Zr5ScVTe2 (Amm2)

This crystal was derived from Zr6NiTe2 (P-62m) by replacing Ni by V, then replacing 16.7% of the Zr by Sc in an ordered pattern.

VASP relaxed the cell in r2SCAN, with PBE PAW potentials (Sc_sv, V_sv, Zr_sv, Te), a 500 eV cutoff, Gaussian smearing of 0.1 eV. A copy was also relaxed with LDA (VASP) and the machine-learned potential PET-MAD-S 1.6.

Computing times, on virtual CPUs of a shared server
Method | k-points | One run
r2SCAN (VASP) | 5×5×9 | not given
r2SCAN (GPAW) | 5×5×9 | 9.9 min on 8 CPUs
LDA (VASP) | 5×5×9 | not given
PET-MAD-S 1.6 | n/a | under 1 s on 1 CPU
One run is the wall time to compute the 9-atom cell from scratch, at fixed geometry with those k-points, plus any analysis of its bands, orbitals and charges, which differs between methods.

The density of states is a broadened average over interpolated bands, and can be 20% or more from the value at the Fermi level itself.

Orthorhombic, Amm2 (No. 38), with a = 3.748 Å, b = 13.508 Å, c = 7.733 Å
V 2b (1/2, 0, 0.992)
Sc 2a (0, 0, 0.240)
Zr 4d (0, 0.3768, 0.383), 2b (1/2, 0, 0.606), 4e (1/2, 0.2042, 0.200)
Te 4d (0, 0.1642, 0.499)

At 0 K, PET-MAD-S 1.6 finds no imaginary vibration in a supercell of 18 atoms. Its r2SCAN energy of mixing from Zr6VTe2 and Sc6VTe2 in the P-62m structure is +17 meV/atom.

Property | r2SCAN | LDA | PET-MAD-S 1.6
Formation energy (eV/atom) | −0.503 | −0.506 | −0.519
Volume per atom (Å³) | 21.75 | 20.46 | 21.69
Bulk modulus (GPa) | n/a | n/a | 98
Density of states within 0.4 eV of E_F (states/eV per atom) | 0.74 | 0.79 | n/a

It has no band gap in r2SCAN, and the states at the Fermi level are mainly Zr d and V d.